Relaxed structures: RbKPt2O4

Films of RbKPt2O4 with (010) faces were cut to different thicknesses. Each has the bulk's composition, and bare surfaces. Indices refer to the conventional cell of the ordered crystal (Amm2). The in-plane lattice was held at the bulk's, and all atoms relaxed.

RbKPt2O4 (Amm2), relaxed in PBEsol (VASP):
{"group": "Amm2", "cell": {"a": 6.062, "b": 4.738, "c": 11.573}, "sites": [["K", "2b", 0.5, 0, 0.3924], ["O", "4c", 0.2463, 0, 0.5871], ["O", "4c", 0.2552, 0, 0.8024], ["Pt", "2a", 0, 0, 0.6974], ["Pt", "2b", 0.5, 0, 0.6925], ["Rb", "2a", 0, 0, 0.9997]]}

The (010) surface of RbKPt2O4 (Amm2), 4.7 Å film, relaxed in r2SCAN (VASP):
16
Lattice="6.0707 0 0 0 11.7847 0 0 0 15.3692" pbc="T T F"
Rb 0 6.195 6.192
K 3.035 0.933 6.556
O 1.534 8.249 7.088
O 4.537 8.249 7.088
Pt 0 9.481 7.125
Pt 3.035 9.509 7.127
O 1.502 10.74 7.18
O 4.569 10.74 7.18
Pt 0 3.589 8.245
Pt 3.035 3.616 8.242
O 1.502 4.848 8.189
O 4.569 4.848 8.189
O 1.534 2.356 8.281
O 4.537 2.356 8.281
K 3.035 6.826 8.813
Rb 0 0.303 9.177

The (010) surface of RbKPt2O4 (Amm2), 4.7 Å film, relaxed in PBEsol (VASP):
16
Lattice="6.0617 0 0 0 11.5735 0 0 0 15.3692" pbc="T T F"
Rb 0 6.012 6.243
K 3.031 0.978 6.59
O 1.533 8.09 6.96
O 4.529 8.09 6.96
Pt 0 9.311 6.998
Pt 3.031 9.342 6.999
O 1.498 10.562 7.054
O 4.563 10.562 7.054
O 1.498 4.775 8.315
O 4.563 4.775 8.315
O 1.533 2.304 8.409
O 4.529 2.304 8.409
Pt 0 3.524 8.371
Pt 3.031 3.555 8.371
K 3.031 6.765 8.779
Rb 0 0.225 9.126

The (010) surface of RbKPt2O4 (Amm2), 7.1 Å film, relaxed in r2SCAN (VASP):
24
Lattice="6.0707 0 0 0 11.7847 0 0 0 17.7383" pbc="T T F"
Rb 0 6.009 6.588
Pt 0 9.482 6.631
Pt 3.035 9.508 6.644
O 1.505 10.742 6.596
O 4.566 10.742 6.596
O 1.535 8.252 6.71
O 4.536 8.252 6.71
K 3.035 1.07 6.818
Rb 0 0.057 8.869
O 1.563 2.331 8.869
O 4.507 2.331 8.869
Pt 0 3.565 8.869
Pt 3.035 3.649 8.869
O 1.481 4.882 8.869
O 4.59 4.882 8.869
K 3.035 7.123 8.869
K 3.035 1.07 10.92
O 1.535 8.252 11.028
O 4.536 8.252 11.028
Pt 0 9.482 11.108
Pt 3.035 9.508 11.095
O 1.505 10.742 11.142
O 4.566 10.742 11.142
Rb 0 6.009 11.15

The (010) surface of RbKPt2O4 (Amm2), 7.1 Å film, relaxed in PBEsol (VASP):
24
Lattice="6.0617 0 0 0 11.5735 0 0 0 17.7383" pbc="T T F"
Rb 0 5.883 6.575
O 1.532 8.091 6.64
O 4.53 8.091 6.64
Pt 0 9.311 6.573
Pt 3.031 9.336 6.585
O 1.503 10.56 6.55
O 4.558 10.56 6.55
K 3.031 1.068 6.797
Rb 0 0.017 8.869
O 1.557 2.28 8.869
O 4.505 2.28 8.869
Pt 0 3.505 8.869
Pt 3.031 3.584 8.869
O 1.482 4.808 8.869
O 4.58 4.808 8.869
K 3.031 7.035 8.869
K 3.031 1.068 10.941
O 1.532 8.091 11.098
O 4.53 8.091 11.098
Rb 0 5.883 11.164
Pt 0 9.311 11.166
Pt 3.031 9.336 11.153
O 1.503 10.56 11.188
O 4.558 10.56 11.188

The (010) surface of RbKPt2O4 (Amm2), 9.5 Å film, relaxed in r2SCAN (VASP):
32
Lattice="6.0707 0 0 0 11.7847 0 0 0 20.1075" pbc="T T F"
Rb 0 6.036 6.466
O 1.503 10.732 6.727
O 4.568 10.732 6.727
K 3.035 1.048 6.78
Pt 0 9.475 6.772
Pt 3.035 9.503 6.782
O 1.535 8.247 6.858
O 4.535 8.247 6.858
Pt 0 3.57 8.709
Pt 3.035 3.641 8.718
O 1.489 4.871 8.68
O 4.581 4.871 8.68
O 1.555 2.341 8.752
O 4.515 2.341 8.752
K 3.035 7.134 8.989
Rb 0 0.047 9.065
Rb 0 5.94 11.042
K 3.035 1.241 11.119
O 1.555 8.234 11.356
O 4.515 8.234 11.356
Pt 0 9.462 11.398
Pt 3.035 9.533 11.389
O 1.489 10.764 11.427
O 4.581 10.764 11.427
O 1.535 2.355 13.25
O 4.535 2.355 13.25
Pt 0 3.583 13.336
Pt 3.035 3.611 13.325
K 3.035 6.94 13.327
O 1.503 4.84 13.381
O 4.568 4.84 13.381
Rb 0 0.143 13.642

The (010) surface of RbKPt2O4 (Amm2), 9.5 Å film, relaxed in PBEsol (VASP):
32
Lattice="6.0617 0 0 0 11.5735 0 0 0 20.1075" pbc="T T F"
Rb 0 5.902 6.449
O 1.501 10.553 6.648
O 4.56 10.553 6.648
K 3.031 1.049 6.746
O 1.532 8.088 6.743
O 4.53 8.088 6.743
Pt 0 9.307 6.676
Pt 3.031 9.332 6.685
O 1.549 2.288 8.735
O 4.513 2.288 8.735
Pt 0 3.508 8.703
Pt 3.031 3.575 8.71
O 1.489 4.797 8.684
O 4.572 4.797 8.684
K 3.031 7.039 8.945
Rb 0 0.009 9.021
Rb 0 5.796 11.086
K 3.031 1.253 11.163
O 1.549 8.075 11.373
O 4.513 8.075 11.373
Pt 0 9.295 11.404
Pt 3.031 9.362 11.397
O 1.489 10.584 11.423
O 4.572 10.584 11.423
O 1.532 2.301 13.364
O 4.53 2.301 13.364
Pt 0 3.52 13.431
Pt 3.031 3.545 13.423
K 3.031 6.835 13.361
O 1.501 4.766 13.459
O 4.56 4.766 13.459
Rb 0 0.116 13.658

The (010) surface of RbKPt2O4 (Amm2), 11.8 Å film, relaxed in r2SCAN (VASP):
40
Lattice="6.0707 0 0 0 11.7847 0 0 0 22.4766" pbc="T T F"
Rb 0 6.017 6.556
Pt 0 9.469 6.737
O 1.503 10.725 6.691
O 4.568 10.725 6.691
O 1.536 8.243 6.829
O 4.535 8.243 6.829
Pt 3.035 9.496 6.752
K 3.035 1.04 6.892
Pt 0 3.576 8.825
Pt 3.035 3.651 8.828
O 1.486 4.878 8.791
O 4.585 4.878 8.791
O 1.559 2.349 8.871
O 4.512 2.349 8.871
Rb 0 0.062 8.987
K 3.035 7.121 8.982
K 3.035 1.302 11.238
Rb 0 5.897 11.238
O 1.552 8.231 11.238
O 4.519 8.231 11.238
Pt 0 9.455 11.238
Pt 3.035 9.519 11.238
O 1.496 10.748 11.238
O 4.574 10.748 11.238
Rb 0 0.062 13.49
K 3.035 7.121 13.494
O 1.559 2.349 13.606
O 4.512 2.349 13.606
Pt 3.035 3.651 13.649
Pt 0 3.576 13.652
O 1.486 4.878 13.685
O 4.585 4.878 13.685
K 3.035 1.04 15.585
O 1.536 8.243 15.648
O 4.535 8.243 15.648
Pt 0 9.469 15.74
Pt 3.035 9.496 15.725
O 1.503 10.725 15.786
O 4.568 10.725 15.786
Rb 0 6.017 15.921

The (010) surface of RbKPt2O4 (Amm2), 11.8 Å film, relaxed in PBEsol (VASP):
40
Lattice="6.0617 0 0 0 11.5735 0 0 0 22.4766" pbc="T T F"
Rb 0 5.889 6.486
Pt 0 9.305 6.599
Pt 3.031 9.329 6.61
O 1.502 10.55 6.576
O 4.56 10.55 6.576
O 1.532 8.086 6.663
O 4.53 8.086 6.663
K 3.031 1.046 6.795
O 1.488 4.802 8.739
O 4.574 4.802 8.739
O 1.551 2.295 8.803
O 4.511 2.295 8.803
Pt 0 3.514 8.767
Pt 3.031 3.582 8.771
Rb 0 0.018 8.928
K 3.031 7.03 8.906
K 3.031 1.298 11.238
Rb 0 5.75 11.238
O 1.545 8.066 11.238
O 4.517 8.066 11.238
Pt 0 9.283 11.238
Pt 3.031 9.341 11.238
O 1.496 10.564 11.238
O 4.566 10.564 11.238
Rb 0 0.018 13.549
K 3.031 7.03 13.57
O 1.551 2.295 13.673
O 4.511 2.295 13.673
Pt 0 3.514 13.71
Pt 3.031 3.582 13.706
O 1.488 4.802 13.737
O 4.574 4.802 13.737
K 3.031 1.046 15.681
O 1.532 8.086 15.814
O 4.53 8.086 15.814
Pt 0 9.305 15.877
Pt 3.031 9.329 15.867
O 1.502 10.55 15.9
O 4.56 10.55 15.9
Rb 0 5.889 15.991
